BaCa3ZnTe5 (Cm)

BaCa3ZnTe5 was derived from BaCa4Te5 (C2/m) by replacing 25% of the Ca by Sr in an ordered pattern, then replacing Sr by Zn.

Method
We optimised the atoms and lattice with plane-wave PBEsol in our DFT code, keeping the symmetry. We then ran the hybrid HSE06 (our DFT code) on the result.

Computing times, on virtual CPUs of a shared AMD EPYC server
Method | k-points | One run
PBEsol (our DFT code) | 6×6×6 | 3.7 min on 1 CPU
HSE06 (our DFT code) | 4×4×4 | 82 s on 4 CPUs
One run is the wall time to compute the 10-atom cell from scratch, at fixed geometry with those k-points, plus any analysis of its bands, orbitals and charges, which differs between methods. Semilocal runs correct the energies, forces and stresses of HSE06 (our DFT code) for a coarse k-mesh, and a single run's time leaves them out.

A machine-learned potential finds that this structure, once disturbed, distorts and gains at least 24 meV per atom. Spin-orbit coupling is left out of the properties listed below, though the crystal holds Te. The HSE06 k-mesh is coarse, which can put its gap about 0.05 eV off.

Structure
The crystal is monoclinic (Cm). Its primitive cell in JSON:
{"lattice_angstrom": [[-4.3955, 0.0, 0.0], [2.1978, 7.3876, -0.0538], [2.1978, 2.0721, -9.8857]], "species": ["Zn", "Ca", "Ca", "Ca", "Te", "Te", "Te", "Te", "Te", "Ba"], "fractional": [[0.8345, 0.4247, 0.2443], [0.1946, 0.5989, 0.7903], [0.6032, 0.8111, 0.3952], [0.3984, 0.2019, 0.5948], [0.9981, 0.506, 0.4903], [0.7911, 0.8964, 0.6858], [0.2139, 0.1259, 0.3019], [0.5939, 0.3137, 0.8741], [0.3753, 0.6308, 0.1198], [0.9969, 0.9905, 0.0033]]}

Properties
Method | Band gap (eV) | Formation energy (eV/atom) | Volume per atom (Å³) | Harmonic-mean electron mass (m_e)
PBEsol | 1.26 | −1.311 | 32.05 | n/a
HSE06 | 2.08 | n/a | n/a | 0.887

In PBEsol the valence edge is mainly Te p. BEEF-vdW in the program VASP has no result, as it relaxes the crystal to another structure. r2SCAN in our DFT code has no result, as it relaxes the crystal to another structure.

Stability
At 0 K, PBEsol finds it unstable, with imaginary vibration at the zone centre (down to 42i cm⁻¹).